Relaxed structures: MgCuSe2

Shear strain was applied to MgCuSe2 between [11-20] and [0001]. The strain is the decrease of the right angle between them, in hundredths of a radian. Only the atoms relaxed in the strained cells.

MgCuSe2 (P3m1), relaxed in PBE (VASP):
{"group": "P3m1", "cell": {"a": 4.039, "c": 6.779}, "sites": [["Cu", "1c", "2/3", "1/3", 0.0008], ["Mg", "1a", 0, 0, 0.5064], ["Se", "1a", 0, 0, 0.8933], ["Se", "1c", "2/3", "1/3", 0.36]]}

MgCuSe2 (P3m1), +1.5% shear strain between [11-20] and [0001], relaxed in PBE (VASP):
4
Lattice="2.0194 0.0151 3.4976 2.0194 0.0151 -3.4976 0.0509 6.7791 0" pbc="T T T"
Mg 4.048 3.464 0
Se 0.06 6.056 0
Cu 2.024 0.021 1.166
Se 2.035 2.456 1.166

MgCuSe2 (P3m1), +3% shear strain between [11-20] and [0001], relaxed in PBE (VASP):
4
Lattice="2.0194 0.0302 3.4976 2.0194 0.0302 -3.4976 0.1019 6.7791 0" pbc="T T T"
Mg 4.058 3.494 0.001
Se 0.12 6.055 -0.001
Cu 2.029 0.036 1.165
Se 2.051 2.471 1.166

MgCuSe2 (P3m1), +4.5% shear strain between [11-20] and [0001], relaxed in PBE (VASP):
4
Lattice="2.0194 0.0454 3.4976 2.0194 0.0454 -3.4976 0.1528 6.7791 0" pbc="T T T"
Mg 4.067 3.525 0.002
Se 0.18 6.055 -0.002
Cu 2.034 0.05 1.165
Se 2.066 2.486 1.168
